Mg2CdCl6 (C2/m)

The starting structure is that of MgCl2 (R-3m), with 1/3 of the Mg replaced by Cd in one ordered arrangement.

How was it computed?
PBE+D3(BJ): plane-wave DFT (VASP), gave the structure
HSE06@PBE: hybrid DFT (GPAW), at the PBE+D3(BJ) geometry
PET-OMAD-S+D3(BJ): machine-learned potential, relaxed for itself

Computing times, on virtual CPUs of a shared server
Method | k-points | One run
PBE+D3(BJ) (VASP) | 7×5×7 | not given
GLLB-SC (GPAW) | 7×5×7 | 9.5 min on 2 CPUs
HSE06@PBE (GPAW) | 4×3×4 | 12 min on 4 CPUs
PET-OMAD-S+D3(BJ) | n/a | under 1 s on 1 CPU
One run is the wall time to compute the 9-atom cell from scratch, at fixed geometry with those k-points, plus any analysis of its bands, orbitals and charges, which differs between methods.

What does the calculation predict?
Property | PBE+D3(BJ) | HSE06@PBE | PET-OMAD-S+D3(BJ)
Band gap (eV) | 4.17 | 5.51 | n/a
Formation energy (eV/atom) | −1.720 | n/a | −1.726
Volume per atom (Å³) | 23.09 | n/a | 21.80
Mean static permittivity | 6.0 | n/a | n/a
Bulk modulus (GPa) | 22 | n/a | 25

In PBE+D3(BJ) the gap is direct; the valence edge is mainly Cl p; the conduction edge is mainly Cd s and Cl p.

What is known of its stability?
At 0 K, PBE+D3(BJ) finds no imaginary vibration at the zone centre.

Where are the atoms?
The crystal is monoclinic (C2/m). Its primitive cell in fractional coordinates:
a, b, c = 3.686, 6.232, 9.816 Å; α, β, γ = 109.83°, 100.82°, 90°
Mg 0.3316 0.0041 0.6632
Mg 0.6684 0.9959 0.3368
Cl 0.2476 0.2316 0.4953
Cl 0.0897 0.7575 0.1795
Cl 0.5899 0.2443 0.1798
Cl 0.4101 0.7557 0.8202
Cl 0.9103 0.2425 0.8205
Cl 0.7524 0.7684 0.5047
Cd 0 0 0